Relaxed structures: La5YAg4

Films of La5YAg4 with (110) faces were cut to different thicknesses. Each has the bulk's composition, and bare surfaces. Indices refer to the conventional cell of the ordered crystal (P4/mmm). The in-plane lattice was held at the bulk's, and all atoms relaxed.

The (110) surface of La5YAg4 (P4/mmm), 5.3 Å film, relaxed in r2SCAN:
20
Lattice="20.2694 0 0 0 5.3861 0 0 0 15.6448" pbc="T T F"
La 3.974 2.693 6.411
La 7.746 2.693 6.37
La 12.523 2.693 6.37
La 16.295 2.693 6.411
La 0 2.693 6.459
Ag 5.845 0 6.811
Ag 14.424 0 6.811
Ag 2.003 0 6.9
Y 10.135 0 6.86
Ag 18.266 0 6.9
Ag 2.003 2.693 8.745
Ag 18.266 2.693 8.745
Ag 5.845 2.693 8.834
Y 10.135 2.693 8.785
Ag 14.424 2.693 8.834
La 0 0 9.186
La 3.974 0 9.233
La 16.295 0 9.233
La 7.746 0 9.275
La 12.523 0 9.275

The (110) surface of La5YAg4 (P4/mmm), 5.3 Å film, relaxed in PBEsol:
20
Lattice="19.8635 0 0 0 5.2896 0 0 0 15.6448" pbc="T T F"
La 3.888 2.645 6.368
La 7.614 2.645 6.384
La 12.25 2.645 6.384
La 15.975 2.645 6.368
La 0 2.645 6.45
Ag 1.99 0 6.932
Ag 5.717 0 6.866
Y 9.932 0 6.861
Ag 14.146 0 6.866
Ag 17.874 0 6.932
Ag 1.99 2.645 8.713
Ag 17.874 2.645 8.713
Ag 5.717 2.645 8.778
Y 9.932 2.645 8.784
Ag 14.146 2.645 8.778
La 0 0 9.195
La 3.888 0 9.277
La 7.614 0 9.261
La 12.25 0 9.261
La 15.975 0 9.277

The (110) surface of La5YAg4 (P4/mmm), 7.9 Å film, relaxed in r2SCAN:
30
Lattice="20.2694 0 0 0 5.3861 0 0 0 18.2896" pbc="T T F"
La 0 2.693 6.446
La 3.777 2.693 6.371
La 16.492 2.693 6.371
Ag 5.697 0 6.582
Ag 14.572 0 6.582
La 7.427 2.693 6.576
La 12.843 2.693 6.576
Ag 1.91 0 6.669
Ag 18.36 0 6.669
Y 10.135 0 6.873
La 0 0 9.145
La 3.833 0 9.145
La 7.652 0 9.145
La 12.617 0 9.145
La 16.436 0 9.145
Ag 1.912 2.693 9.145
Ag 5.484 2.693 9.145
Y 10.135 2.693 9.145
Ag 14.785 2.693 9.145
Ag 18.357 2.693 9.145
Y 10.135 0 11.417
Ag 1.91 0 11.621
Ag 18.36 0 11.621
Ag 5.697 0 11.708
Ag 14.572 0 11.708
La 7.427 2.693 11.714
La 12.843 2.693 11.714
La 0 2.693 11.843
La 3.777 2.693 11.919
La 16.492 2.693 11.919

The (110) surface of La5YAg4 (P4/mmm), 7.9 Å film, relaxed in PBEsol:
30
Lattice="19.8635 0 0 0 5.2896 0 0 0 18.2896" pbc="T T F"
La 3.703 2.645 6.398
La 16.16 2.645 6.398
La 0 2.645 6.485
Ag 5.602 0 6.62
Ag 14.261 0 6.62
La 7.32 2.645 6.608
La 12.544 2.645 6.608
Ag 1.88 0 6.699
Ag 17.983 0 6.699
Y 9.932 0 6.905
La 0 0 9.145
La 3.774 0 9.145
La 7.509 0 9.145
La 12.354 0 9.145
La 16.089 0 9.145
Ag 1.9 2.645 9.145
Ag 5.427 2.645 9.145
Y 9.932 2.645 9.145
Ag 14.437 2.645 9.145
Ag 17.964 2.645 9.145
Y 9.932 0 11.385
Ag 1.88 0 11.59
Ag 17.983 0 11.59
Ag 5.602 0 11.669
Ag 14.261 0 11.669
La 7.32 2.645 11.682
La 12.544 2.645 11.682
La 0 2.645 11.805
La 3.703 2.645 11.891
La 16.16 2.645 11.891
